Orthorhombic HfMoNb2N4 from first principles

HfMoNb2N4 was built from ZrNbN2 (P-6m2; itself made from ZrN by substitution) by replacing 50% of the Zr by Hf in an ordered pattern, then replacing Zr by Mo.

Structure relaxed by PBEsol in the program Quantum ESPRESSO. Relaxed separately: the machine-learned potential PET-MAD-S 1.6.

Computing times, on virtual CPUs of a shared server
Method | k-points | One run
PBEsol (Quantum ESPRESSO) | 11×6×7 | 2.2 min on 8 CPUs
PET-MAD-S 1.6 | n/a | under 1 s on 1 CPU
One run is the wall time to compute the 8-atom cell from scratch, at fixed geometry with those k-points, plus any analysis of its bands, orbitals and charges, which differs between methods.

The density of states is a broadened average over interpolated bands, and can be 20% or more from the value at the Fermi level itself.

data_HfMoNb2N4
_symmetry_space_group_name_H-M 'Pmm2'
_symmetry_Int_Tables_number 25
_cell_length_a 2.971
_cell_length_b 5.507
_cell_length_c 5.126
_cell_angle_alpha 90
_cell_angle_beta 90
_cell_angle_gamma 90
loop_
_atom_site_label
_atom_site_fract_x
_atom_site_fract_y
_atom_site_fract_z
N1 0.5 0.2505 0.827
N2 0 0.2476 0.3373
Hf1 0.5 0.5 0.1666
Mo1 0 0.5 0.6719
Nb1 0.5 0 0.4999
Nb2 0 0 0.9996

Property | PBEsol | PET-MAD-S 1.6
Formation energy (eV/atom) | −1.295 | −1.258
Volume per atom (Å³) | 10.48 | 10.68
Bulk modulus (GPa) | n/a | 246
Density of states at E_F (states/eV per atom) | 0.19 | n/a

It has no band gap in PBEsol, and the states at the Fermi level are mainly Nb d and Mo d.

At 0 K, PET-MAD-S 1.6 finds no imaginary vibration in a supercell of 32 atoms.